Relaxed structures from a DFT study of interstitial Li in WO3 (P21/c)

They can include metastable forms and reference structures, such as a clean host or a free molecule. Learned potentials proposed many of the starting structures, and made any amorphous part.

A periodic cell (LiO48W16, charge +1), relaxed in r2SCAN:
65
Lattice="0 -10.3897 0 10.5708 0 0.0118 5.0934 -5.1948 7.7434" pbc="T T T"
O 3.936 -6.958 0.016
O 3.944 -1.641 0.044
O 9.214 -6.814 0.065
O 9.229 -1.637 0.073
Li 3.573 -9.115 0.263
O 4.955 -10.112 1.604
W 1.242 -4.014 1.648
O 7.672 -10.587 1.689
O 2.405 -10.522 1.678
O 10.26 -10.174 1.684
W 6.545 -9.19 1.666
W 11.669 -9.063 1.73
O 2.413 -5.388 1.653
O 7.663 -5.345 1.728
O 4.985 -4.977 1.654
O 10.29 -4.986 1.685
W 6.419 -3.873 1.677
W 9.207 -11.82 2.223
W 3.797 -11.708 2.199
O 2.794 -8.008 2.167
O 8.046 -7.983 2.224
O 5.466 -7.55 2.188
O 10.706 -7.54 2.186
W 3.932 -6.586 2.216
W 9.065 -6.486 2.213
O 2.754 -2.783 2.213
O 8.04 -2.8 2.229
O 10.741 -2.384 2.2
O 5.432 -2.334 2.151
O 6.457 -9.432 3.826
O 11.751 -9.427 3.836
O 6.453 -4.249 3.838
O 11.767 -4.247 3.827
O 9.158 -11.36 3.928
O 3.854 -11.337 3.909
O 3.856 -6.164 3.918
O 9.113 -6.127 3.932
O 7.566 -12.798 5.512
O 12.861 -12.801 5.532
W 6.409 -8.985 5.532
O 7.558 -7.588 5.533
W 6.471 -3.845 5.541
W 11.714 -3.8 5.526
O 4.897 -13.223 5.612
O 10.165 -13.229 5.555
W 11.778 -9.041 5.553
O 4.873 -8.019 5.557
O 10.178 -8.023 5.587
O 12.857 -7.603 5.55
O 13.202 -10.231 6.044
W 14.429 -11.654 6.096
W 9.097 -11.591 6.064
O 5.322 -10.598 6.071
O 10.599 -10.598 6.095
O 7.925 -10.221 6.082
W 9.155 -6.481 6.072
W 14.39 -6.396 6.111
O 5.337 -5.412 6.084
O 10.614 -5.405 6.085
O 7.966 -4.979 6.141
O 13.216 -5.022 6.081
O 6.43 -13.924 7.735
O 11.689 -13.944 7.706
O 6.389 -8.763 7.691
O 11.667 -8.741 7.706

A periodic cell (LiO48W16, charge +1), relaxed in r2SCAN:
65
Lattice="0 -10.3897 0 10.5708 0 0.0118 5.0934 -5.1948 7.7434" pbc="T T T"
O 7.746 -10.576 1.633
O 5.057 -10.195 1.63
O 10.325 -10.193 1.628
W 6.576 -9.201 1.616
W 1.148 -9.051 1.617
O 2.451 -5.373 1.597
O 5.052 -4.989 1.601
O 10.338 -4.984 1.646
W 1.274 -3.991 1.596
W 6.461 -3.855 1.611
O 2.424 -10.564 1.678
O 7.726 -5.346 1.683
W 3.813 -11.666 2.133
O 2.804 -7.996 2.143
O 10.752 -7.555 2.086
W 3.958 -6.614 2.117
O 5.466 -2.368 2.09
W 9.25 -11.805 2.178
O 8.079 -7.987 2.151
O 5.491 -7.582 2.152
W 9.096 -6.487 2.151
O 2.844 -2.845 2.234
O 8.099 -2.802 2.152
O 10.805 -2.372 2.164
O 6.515 -9.436 3.774
O 11.78 -9.422 3.771
O 3.883 -6.037 3.806
O 11.833 -4.254 3.815
O 6.493 -4.224 3.772
O 9.173 -11.362 3.877
O 3.9 -11.346 3.855
O 9.184 -6.176 3.875
Li 3.623 -3.978 4.017
O 4.852 -13.286 5.46
O 10.149 -13.23 5.498
O 7.57 -12.78 5.506
O 12.872 -12.82 5.489
W 11.853 -9.089 5.491
W 6.442 -8.999 5.473
O 4.891 -8.027 5.469
O 7.587 -7.602 5.489
O 12.901 -7.614 5.473
W 6.581 -3.898 5.501
W 11.684 -3.807 5.524
O 10.219 -8.041 5.555
O 7.966 -5.041 5.946
W 14.501 -11.71 6.025
W 9.118 -11.584 6.031
O 5.368 -10.623 6.009
O 10.637 -10.608 6.002
O 13.248 -10.266 5.957
O 7.948 -10.204 6.022
W 9.211 -6.542 6.019
W 14.42 -6.43 6.047
O 5.357 -5.431 5.995
O 10.633 -5.418 6.045
O 13.263 -5.017 5.973
O 6.4 -13.969 7.629
O 11.702 -13.968 7.645
O 11.727 -8.76 7.631
O 6.407 -8.746 7.64
O 9.087 -12.015 7.744
O 14.366 -12.028 7.743
O 9.04 -6.839 7.741
O 14.359 -6.837 7.751

A periodic cell (LiO48W16, charge +1), relaxed in r2SCAN:
65
Lattice="0 -10.3897 0 10.5708 0 0.0118 5.0934 -5.1948 7.7434" pbc="T T T"
O 9.222 -6.826 0.049
O 3.976 -1.626 0.035
O 3.935 -6.812 0.054
O 9.23 -1.613 0.055
O 7.704 -10.557 1.654
O 2.417 -10.52 1.727
O 5.026 -10.16 1.689
O 10.306 -10.16 1.651
W 6.539 -9.176 1.655
W 1.167 -9.055 1.659
O 2.424 -5.364 1.678
O 7.685 -5.343 1.71
O 5.01 -4.97 1.668
O 10.31 -4.973 1.677
W 1.264 -3.991 1.652
W 6.429 -3.861 1.67
O 5.446 -2.344 2.146
W 9.219 -11.787 2.179
W 3.814 -11.684 2.195
O 2.78 -7.969 2.222
O 5.48 -7.546 2.194
O 10.721 -7.545 2.157
W 3.939 -6.591 2.227
W 9.097 -6.471 2.188
O 2.767 -2.771 2.185
O 8.065 -2.775 2.226
O 10.745 -2.361 2.194
O 8.087 -8.004 2.269
O 6.508 -9.417 3.845
O 11.738 -9.417 3.846
O 6.484 -4.222 3.825
O 11.768 -4.205 3.827
O 3.873 -11.356 3.916
O 9.167 -11.211 3.875
O 3.878 -6.139 3.928
O 9.152 -6.126 3.905
Li 8.993 -9.197 4.244
O 10.155 -13.2 5.534
O 7.587 -12.779 5.517
O 12.85 -12.767 5.543
O 10.118 -8.073 5.507
O 4.853 -8.006 5.546
O 7.567 -7.6 5.52
O 12.843 -7.565 5.545
W 6.549 -3.872 5.54
W 11.701 -3.771 5.53
O 4.911 -13.227 5.599
W 11.854 -9.07 5.57
W 6.373 -8.971 5.558
O 7.976 -10.171 5.998
O 13.245 -10.208 6.014
O 7.953 -5.039 6.016
W 14.484 -11.717 6.072
W 9.111 -11.598 6.095
O 5.341 -10.602 6.077
O 10.622 -10.601 6.075
W 9.196 -6.491 6.065
W 14.379 -6.353 6.091
O 5.337 -5.395 6.069
O 10.642 -5.412 6.057
O 13.223 -4.974 6.076
O 6.422 -13.925 7.688
O 11.672 -13.929 7.695
O 6.398 -8.757 7.681
O 11.666 -8.727 7.69

A periodic cell (LiO120W40, charge +1), relaxed in r2SCAN:
161
Lattice="5.0934 -10.3897 7.7434 -10.3788 -5.1948 -7.7494 5.4774 -10.3897 -7.7316" pbc="T T T"
W -3.688 -14.334 -13.826
O -3.731 -14.579 -11.66
O -1.025 -16.509 -11.572
O -6.306 -11.338 -11.559
O -0.066 -18.432 -9.998
O -2.609 -17.997 -9.972
W -3.767 -14.172 -9.952
W 1.516 -14.166 -9.952
O -5.295 -13.169 -9.905
O -0.013 -13.175 -9.91
O -2.604 -12.786 -9.935
O -2.228 -20.553 -9.481
W -1.083 -21.98 -9.402
W -1.085 -16.781 -9.407
O -4.866 -15.765 -9.423
O 0.435 -15.79 -9.428
O -2.263 -15.402 -9.439
W -6.37 -11.571 -9.402
W -1.091 -11.569 -9.404
O -4.856 -10.564 -9.413
O -7.538 -10.182 -9.443
O -2.259 -10.182 -9.45
O 1.473 -19.118 -7.801
O -3.794 -13.93 -7.79
O 1.49 -13.946 -7.794
O -3.773 -8.723 -7.802
O -1.182 -22.376 -7.698
O -1.151 -17.208 -7.705
O -6.444 -11.98 -7.686
O -1.166 -11.977 -7.696
O 4.128 -11.982 -7.686
O -6.471 -6.805 -7.702
O 2.587 -20.933 -6.061
O -0.096 -20.551 -6.074
W 1.421 -19.547 -6.092
O -2.693 -15.739 -6.06
O -0.098 -15.361 -6.077
O 5.196 -15.339 -6.052
W -3.854 -14.353 -6.087
W 1.409 -14.342 -6.084
O -0.091 -10.155 -6.067
O 5.191 -10.16 -6.061
O -5.38 -10.133 -6.086
W 1.425 -9.153 -6.081
W -3.856 -9.135 -6.098
O 2.591 -15.727 -6.027
O -2.691 -10.531 -6.046
O 2.597 -10.537 -6.037
O -7.993 -5.368 -6.048
O 2.942 -23.544 -5.552
O 0.34 -23.142 -5.586
O 2.939 -18.338 -5.551
O 0.34 -17.952 -5.566
O 0.335 -12.753 -5.584
O -4.956 -12.747 -5.557
W -6.473 -11.753 -5.568
O -4.956 -7.55 -5.576
O 0.344 -7.55 -5.573
W -6.478 -6.518 -5.552
W -1.195 -22.131 -5.525
O -2.35 -18.335 -5.549
W -1.178 -16.952 -5.53
W 4.091 -16.942 -5.527
O -2.354 -13.137 -5.549
O 2.942 -13.142 -5.545
O 5.642 -12.741 -5.541
W 4.099 -11.755 -5.521
W -1.194 -11.743 -5.538
O -2.348 -7.937 -5.536
O 2.941 -7.943 -5.531
W -1.179 -6.552 -5.525
O -7.584 -8.002 -5.448
O 1.364 -19.785 -3.93
O -3.91 -14.586 -3.931
O 1.35 -14.58 -3.918
O 6.688 -14.61 -3.889
O -6.516 -11.186 -3.871
O -3.926 -9.394 -3.927
O 1.362 -9.375 -3.915
O -3.922 -4.19 -3.929
O 4.049 -21.731 -3.824
O -1.222 -16.53 -3.825
O 4.063 -16.536 -3.817
O -1.22 -11.339 -3.829
O 4.049 -11.334 -3.815
O -1.218 -6.134 -3.819
Li -6.794 -9.111 -3.675
W 1.322 -19.367 -2.224
W 6.613 -19.363 -2.206
O -0.197 -18.362 -2.181
O 5.084 -18.365 -2.16
O -2.796 -17.969 -2.213
O 2.486 -17.971 -2.21
O 7.772 -17.962 -2.213
W -3.96 -14.17 -2.226
W 1.333 -14.176 -2.21
W 6.562 -14.18 -2.172
O -5.494 -13.164 -2.216
O -0.209 -13.17 -2.163
O 5.062 -13.174 -2.178
O -2.809 -12.771 -2.202
O 2.474 -12.771 -2.201
W -3.924 -8.987 -2.213
W 1.312 -8.956 -2.209
O -0.221 -7.971 -2.174
O -2.827 -7.559 -2.203
O 2.479 -7.572 -2.188
W 1.328 -3.773 -2.21
O -0.199 -2.777 -2.17
O -2.804 -2.384 -2.201
O 5.524 -20.958 -1.677
O 8.123 -20.568 -1.693
W -1.285 -16.766 -1.663
W 3.99 -16.787 -1.658
O -5.052 -15.756 -1.689
O 0.232 -15.761 -1.664
O 5.52 -15.774 -1.657
O -2.452 -15.374 -1.706
O 2.835 -15.378 -1.707
W -1.266 -11.59 -1.671
W 3.983 -11.552 -1.659
O -5.048 -10.58 -1.683
O 0.23 -10.559 -1.674
O -2.451 -10.176 -1.726
O 2.823 -10.169 -1.689
W -1.277 -6.361 -1.66
O 0.243 -5.366 -1.663
O -2.445 -4.976 -1.704
O -3.991 -13.94 -0.061
O 1.312 -13.93 -0.052
O 6.598 -19.126 -0.044
O 3.914 -17.184 0.049
O 6.592 -13.939 -0.048
O -1.362 -11.977 0.038
O 3.922 -11.98 0.044
O 1.301 -8.727 -0.042
O -1.36 -6.778 0.045
O 1.316 -3.509 -0.039
O 2.405 -15.73 1.696
O 7.683 -15.732 1.72
O 4.999 -15.35 1.674
O -0.284 -15.348 1.66
W 1.245 -14.34 1.655
W 6.51 -14.337 1.669
O 2.399 -10.527 1.704
O -0.294 -10.155 1.668
O 4.998 -10.154 1.679
W 1.214 -9.146 1.662
O 2.394 -5.344 1.67
W 1.228 -3.946 1.659
O 2.743 -13.132 2.194
O 0.146 -12.747 2.161
O 5.431 -12.749 2.164
W -1.38 -11.757 2.201
W 3.905 -11.736 2.21
O 2.747 -7.934 2.231
O 0.147 -7.548 2.164
O 6.452 -14.58 3.826
O 1.166 -9.386 3.818
O 3.87 -11.339 3.919
W 3.812 -11.571 6.082

A periodic cell (LiO120W40, charge +1), relaxed in r2SCAN:
161
Lattice="5.0934 -10.3897 7.7434 -10.3788 -5.1948 -7.7494 5.4774 -10.3897 -7.7316" pbc="T T T"
W -3.647 -14.366 -13.818
O -3.713 -14.602 -11.658
O -6.29 -11.369 -11.565
O -0.994 -16.56 -11.546
W -3.742 -14.188 -9.951
W 1.541 -14.202 -9.951
O 0.012 -18.393 -9.896
O -2.591 -17.985 -9.926
O -5.272 -13.201 -9.906
O 0.019 -13.199 -9.907
O -2.581 -12.798 -9.944
W -1.082 -21.969 -9.399
O -2.238 -20.583 -9.432
W -1.062 -16.789 -9.396
O -4.818 -15.785 -9.398
O 0.459 -15.79 -9.4
O -2.224 -15.399 -9.434
W -6.351 -11.601 -9.405
W -1.064 -11.601 -9.397
O -4.831 -10.597 -9.428
O 0.456 -10.601 -9.401
O -7.513 -10.206 -9.448
O -2.229 -10.206 -9.443
O 1.513 -19.153 -7.783
O -3.751 -13.929 -7.781
O 1.543 -13.945 -7.791
O -3.778 -8.778 -7.798
O -1.147 -22.392 -7.695
O -1.135 -17.199 -7.679
O -6.42 -12.006 -7.695
O -1.159 -12.022 -7.689
O 4.133 -12.016 -7.684
O -6.445 -6.809 -7.7
O 2.617 -20.961 -6.053
O -0.073 -20.565 -6.057
W 1.458 -19.575 -6.078
O -2.676 -15.761 -6.069
O -0.068 -15.352 -6.073
O 5.216 -15.375 -6.054
W -3.84 -14.364 -6.082
W 1.467 -14.366 -6.088
O -5.364 -10.182 -6.068
O -0.075 -10.177 -6.068
O 5.214 -10.18 -6.062
W -3.851 -9.176 -6.088
W 1.458 -9.174 -6.077
O -5.36 -4.985 -6.07
O 2.619 -15.761 -6.042
O -2.687 -10.585 -6.038
O 2.616 -10.566 -6.032
O -7.958 -5.369 -6.028
O 0.364 -23.164 -5.581
O 0.363 -17.964 -5.553
W -1.156 -16.973 -5.563
O -4.906 -12.768 -5.558
O 0.36 -12.77 -5.561
O 5.65 -12.773 -5.564
O -2.324 -7.982 -5.555
O -4.924 -7.579 -5.59
O 0.363 -7.579 -5.572
O 2.961 -23.555 -5.54
W -1.161 -22.157 -5.531
O -2.315 -18.351 -5.512
O 2.966 -18.361 -5.546
W 4.134 -16.973 -5.528
O -2.282 -13.214 -5.452
O 2.963 -13.16 -5.521
W -6.445 -11.781 -5.532
W -1.156 -11.752 -5.541
W 4.133 -11.771 -5.514
O -7.608 -7.967 -5.54
O 2.96 -7.965 -5.541
W -6.45 -6.575 -5.524
W -1.163 -6.59 -5.531
O 1.403 -19.804 -3.922
O -1.198 -16.414 -3.864
O -3.879 -14.636 -3.905
O 1.392 -14.616 -3.916
O 6.67 -14.597 -3.903
O -3.902 -9.407 -3.921
O 1.389 -9.413 -3.92
O -3.896 -4.226 -3.926
O 4.089 -21.752 -3.817
O 4.096 -16.568 -3.818
O -6.495 -11.367 -3.824
O -1.192 -11.353 -3.83
O 4.097 -11.355 -3.806
O -1.205 -6.179 -3.823
Li -1.432 -14.358 -3.561
O -0.228 -13.273 -2.252
W 1.355 -19.396 -2.215
W 6.648 -19.401 -2.2
O -0.188 -18.395 -2.203
O 5.103 -18.401 -2.15
O -2.774 -17.991 -2.221
O 2.501 -17.994 -2.19
O 7.788 -17.995 -2.19
W -3.982 -14.212 -2.187
W 1.394 -14.211 -2.2
W 6.625 -14.18 -2.197
O -5.478 -13.2 -2.18
O 5.091 -13.196 -2.159
O -2.767 -12.835 -2.244
O 2.494 -12.788 -2.194
W -3.939 -9.003 -2.211
W 1.347 -9.004 -2.211
O -0.182 -8.015 -2.166
O -2.772 -7.619 -2.189
O 2.503 -7.609 -2.191
W 1.355 -3.809 -2.209
O -0.175 -2.812 -2.159
O -2.77 -2.416 -2.208
O -2.38 -15.383 -1.768
O 8.152 -20.6 -1.699
W -1.242 -16.821 -1.662
W 4.051 -16.817 -1.658
O -5.017 -15.805 -1.667
O 0.272 -15.813 -1.685
O 5.548 -15.788 -1.66
O 2.868 -15.403 -1.715
W -1.255 -11.613 -1.666
O -5.026 -10.599 -1.683
O 0.273 -10.63 -1.693
O -2.424 -10.233 -1.697
O 2.869 -10.2 -1.693
W -1.254 -6.406 -1.663
O 0.269 -5.407 -1.681
O -2.42 -5.017 -1.706
W 4.039 -11.582 -1.649
O -3.943 -13.97 -0.061
O 1.314 -13.958 -0.06
O 1.324 -8.783 -0.052
O 6.623 -19.161 -0.042
O 6.615 -13.95 -0.032
O -1.317 -12.04 0.036
O -1.322 -6.812 0.046
O 1.338 -3.574 -0.046
O 3.953 -17.202 0.05
O 3.951 -12.003 0.054
O 2.42 -15.762 1.688
O 7.709 -15.751 1.714
O 5.016 -15.375 1.678
W 1.255 -14.377 1.652
W 6.528 -14.372 1.672
O 2.424 -10.568 1.709
O -0.267 -10.186 1.668
O 5.025 -10.174 1.682
W 1.252 -9.182 1.657
O 2.421 -5.374 1.708
W 1.259 -3.984 1.662
O 2.774 -13.171 2.193
O 0.18 -12.777 2.175
O 5.464 -12.768 2.175
W -1.343 -11.782 2.208
W 3.932 -11.776 2.215
O 2.777 -7.978 2.191
O 0.181 -7.583 2.165
O 6.476 -14.606 3.827
O 1.189 -9.416 3.823
O 3.903 -11.369 3.925
W 3.826 -11.622 6.084

A periodic cell (LiO120W40, charge +1), relaxed in r2SCAN:
161
Lattice="5.0934 -10.3897 7.7434 -10.3788 -5.1948 -7.7494 5.4774 -10.3897 -7.7316" pbc="T T T"
W -3.665 -14.372 -13.823
O -3.719 -14.606 -11.66
O -1.025 -16.544 -11.57
O -6.307 -11.353 -11.572
O -2.583 -17.996 -9.962
W -3.747 -14.183 -9.955
O 0.018 -18.378 -9.914
W 1.529 -14.182 -9.948
O -5.274 -13.183 -9.915
O 0.006 -13.184 -9.921
O -2.591 -12.791 -9.94
O -7.53 -10.199 -9.461
W -1.065 -21.978 -9.4
O -2.241 -20.593 -9.442
W -1.071 -16.786 -9.406
O -4.845 -15.781 -9.402
O 0.443 -15.778 -9.423
O -2.245 -15.399 -9.444
W -6.357 -11.588 -9.412
W -1.076 -11.582 -9.397
O -4.84 -10.577 -9.424
O -2.236 -10.186 -9.439
O 1.516 -19.149 -7.785
O 1.502 -13.954 -7.792
O -3.768 -13.95 -7.793
O -3.774 -8.751 -7.79
O -1.141 -22.386 -7.692
O -1.148 -17.198 -7.699
O -6.431 -11.991 -7.703
O -1.147 -11.997 -7.692
O 4.128 -12 -7.682
O -6.447 -6.819 -7.702
O -0.091 -20.557 -6.066
W 1.417 -19.54 -6.078
O -0.093 -15.362 -6.068
O 5.189 -15.372 -6.069
W -3.852 -14.355 -6.088
W 1.435 -14.366 -6.085
O -5.37 -10.172 -6.071
O 5.194 -10.173 -6.053
W -3.855 -9.168 -6.084
W 1.421 -9.154 -6.073
O -7.979 -5.373 -6.058
O 2.594 -20.95 -6.027
O -2.69 -15.757 -6.039
O 2.595 -15.757 -6.05
O -2.68 -10.548 -6.04
O 2.597 -10.548 -6.023
O -0.093 -10.162 -6.048
O 0.359 -23.154 -5.563
O 0.354 -17.959 -5.575
O -2.341 -13.156 -5.552
O -4.94 -12.774 -5.58
O 0.349 -12.772 -5.564
O 5.623 -12.772 -5.569
O -4.941 -7.573 -5.576
O 0.356 -7.537 -5.58
O 2.953 -23.556 -5.538
W -1.165 -22.164 -5.533
O -2.325 -18.354 -5.546
O 2.949 -18.355 -5.542
W 4.112 -16.967 -5.522
W -1.174 -16.945 -5.534
O 2.94 -13.157 -5.537
W -6.466 -11.765 -5.542
W -1.171 -11.767 -5.529
W 4.099 -11.765 -5.523
O -7.631 -7.975 -5.547
O 2.951 -7.958 -5.547
O -2.339 -7.932 -5.542
W -6.476 -6.591 -5.54
W -1.185 -6.547 -5.539
O 1.385 -19.787 -3.916
O -3.915 -14.603 -3.926
O 1.388 -14.631 -3.91
O 6.666 -14.618 -3.926
O -3.897 -9.4 -3.929
O 1.384 -9.398 -3.911
O -3.9 -4.212 -3.932
O 4.066 -21.739 -3.818
O -1.202 -16.544 -3.826
O 4.054 -16.534 -3.815
O -6.501 -11.355 -3.834
O -1.212 -11.365 -3.82
O 4.076 -11.358 -3.807
O -1.202 -6.127 -3.836
W 1.339 -19.377 -2.209
W 6.649 -19.395 -2.207
O -0.19 -18.383 -2.178
O 5.104 -18.387 -2.18
O -2.784 -17.994 -2.217
O 2.486 -17.961 -2.191
O 7.788 -17.992 -2.185
W -3.945 -14.186 -2.218
W 1.349 -14.201 -2.211
W 6.64 -14.193 -2.223
O -5.471 -13.187 -2.18
O -0.175 -13.198 -2.166
O 5.103 -13.204 -2.182
O -2.779 -12.804 -2.201
O 2.5 -12.798 -2.224
W -3.934 -8.989 -2.221
W 1.335 -8.985 -2.204
O -0.183 -7.985 -2.179
O -2.773 -7.598 -2.209
O 2.508 -7.605 -2.185
W 1.342 -3.799 -2.222
O -0.188 -2.794 -2.172
O -2.788 -2.405 -2.198
O 5.538 -20.977 -1.675
O 8.137 -20.591 -1.693
W -1.264 -16.787 -1.662
W 4.04 -16.823 -1.67
O -5.036 -15.783 -1.681
O 0.265 -15.792 -1.659
O 5.541 -15.78 -1.659
O -2.433 -15.401 -1.705
W -1.259 -11.594 -1.662
W 4.022 -11.588 -1.684
O -5.029 -10.583 -1.689
O 0.257 -10.59 -1.678
O -2.43 -10.206 -1.702
O 2.856 -10.209 -1.663
W -1.267 -6.388 -1.66
O 0.254 -5.389 -1.68
O -2.435 -5.001 -1.701
O 2.9 -15.351 -1.6
O -3.976 -13.955 -0.053
O 1.311 -3.562 -0.055
O 6.593 -19.158 -0.042
O 3.958 -17.22 0.041
O 1.359 -13.919 -0.028
O 6.611 -13.924 -0.048
O 3.946 -12.141 0.014
O -1.338 -12.002 0.047
O 1.303 -8.751 -0.048
O -1.336 -6.805 0.045
Li 3.603 -14.291 0.243
O -0.297 -15.372 1.645
O 4.958 -15.297 1.587
O 5.004 -10.178 1.645
W 1.228 -3.981 1.649
O 7.677 -15.756 1.7
O 2.425 -15.704 1.654
W 1.174 -14.333 1.693
W 6.554 -14.348 1.659
O 2.417 -10.565 1.672
O -0.274 -10.176 1.676
W 1.244 -9.175 1.656
O 2.403 -5.368 1.688
O 2.797 -13.173 2.151
O 0.157 -12.76 2.181
O 5.465 -12.748 2.174
W -1.407 -11.744 2.206
W 3.935 -11.75 2.211
O 2.756 -7.966 2.189
O 0.156 -7.576 2.186
O 6.448 -14.602 3.81
O 1.203 -9.414 3.817
O 3.869 -11.352 3.916
W 3.834 -11.6 6.087

A periodic cell (LiO48W16, charge +1), relaxed in r2SCAN:
65
Lattice="0 -10.3897 0 10.5708 0 0.0118 5.0934 -5.1948 7.7434" pbc="T T T"
O 6.609 -3.461 0.014
O 9.22 -1.67 0.048
O 3.941 -6.839 0.08
O 9.234 -6.833 0.096
O 3.927 -1.648 0.078
O 7.668 -10.602 1.637
O 2.428 -10.552 1.712
O 5.026 -10.186 1.694
O 10.301 -10.18 1.686
W 1.237 -9.185 1.673
W 6.458 -9.069 1.724
O 7.712 -5.365 1.714
O 2.426 -5.335 1.739
O 5.032 -4.99 1.686
O 10.31 -4.992 1.707
W 6.532 -3.99 1.711
W 1.181 -3.903 1.692
W 9.133 -11.725 2.241
O 5.439 -7.56 2.199
O 10.756 -7.566 2.222
W 3.821 -6.518 2.232
O 5.46 -2.359 2.215
O 10.72 -2.364 2.186
W 3.914 -11.78 2.262
O 2.762 -7.968 2.253
O 8.067 -7.996 2.257
W 9.22 -6.594 2.254
O 2.763 -2.781 2.26
O 8.057 -2.784 2.271
O 9.158 -11.317 3.942
O 6.498 -9.464 3.855
O 11.759 -9.434 3.858
O 3.868 -6.131 3.947
O 11.755 -4.259 3.874
O 6.465 -4.232 3.852
O 3.874 -11.341 3.962
O 9.185 -6.158 3.96
O 7.593 -12.795 5.541
O 4.895 -13.208 5.588
O 10.192 -13.236 5.625
O 12.883 -12.828 5.565
W 6.513 -9.075 5.566
W 11.708 -9.01 5.558
O 4.916 -8.03 5.578
O 10.171 -8.034 5.603
O 7.588 -7.617 5.55
O 12.856 -7.609 5.584
W 11.776 -3.853 5.575
W 6.433 -3.782 5.555
W 9.166 -11.671 6.115
W 14.392 -11.597 6.136
O 5.327 -10.593 6.113
O 10.624 -10.602 6.129
O 7.937 -10.244 6.069
O 13.202 -10.23 6.116
W 14.493 -6.489 6.074
W 9.085 -6.418 6.118
O 5.351 -5.402 6.101
O 13.181 -5.09 6.137
O 7.946 -5.02 6.08
O 10.659 -5.461 6.195
Li 12.027 -6.244 7.563
O 6.414 -13.951 7.711
O 11.673 -13.93 7.747
O 6.4 -8.751 7.721
